Computed properties of CoAu2CuGe2 (Immm)

CoAu2CuGe2 was modelled from CoAu2CuSn2 (Immm; itself made from CuAuSn by substitution) by replacing Sn by Ge.

VASP relaxed the cell in PBEsol, with PBE PAW potentials (Co, Cu, Ge_d, Au), a 500 eV cutoff, Gaussian smearing of 0.1 eV. A copy was also relaxed with the machine-learned potential PET-OMat-S.

Computing times, on virtual CPUs of a shared Intel Xeon server
Method | k-points | One run
PBEsol (VASP) | 6×5×6 | not given
PET-OMat-S | n/a | under 1 s on 1 CPU
PBEsol+DMFT (w2dynamics) | 10×10×10 | 7.6 min on 8 CPUs
One run is the wall time to compute the 12-atom cell from scratch, at fixed geometry with those k-points, plus any analysis of its bands, orbitals and charges, which differs between methods. DMFT's k-points and times are for primitive cells, which can have fewer atoms, and one run covers its bands and all the iterations of its loop.

A machine-learned potential finds that this structure, once disturbed, distorts and gains at least 14 meV per atom. The properties listed below are for a state with no moment on Co. The density of states is a broadened average over interpolated bands, and can be 20% or more from the value at the Fermi level itself.

data_CoAu2CuGe2
_symmetry_space_group_name_H-M 'Immm'
_symmetry_Int_Tables_number 71
_cell_length_a 3.604
_cell_length_b 4.051
_cell_length_c 12.306
_cell_angle_alpha 90
_cell_angle_beta 90
_cell_angle_gamma 90
loop_
_atom_site_label
_atom_site_fract_x
_atom_site_fract_y
_atom_site_fract_z
Co1 0 0.5 0
Cu1 0.5 0 0
Ge1 0 0 0.3642
Au1 0 0 0.1554

Method | Formation energy (eV/atom) | Volume per atom (Å³) | Density of states within 0.4 eV of E_F (states/eV per atom)
PBEsol | 0.017 | 14.97 | 0.62
PET-OMat-S | 0.045 | 15.77 | n/a

It has no band gap in PBEsol. Dynamical mean-field theory (PBEsol+DMFT in w2dynamics; U = 7.3 eV and J = 0.88 eV on Co d) describes the paramagnet at 600 K. Such results depend on U and J. The paramagnet is a Fermi liquid. It has a mass enhancement of 1.4 and no large unscreened d moment.

At 0 K, PET-OMat-S finds it unstable against strain.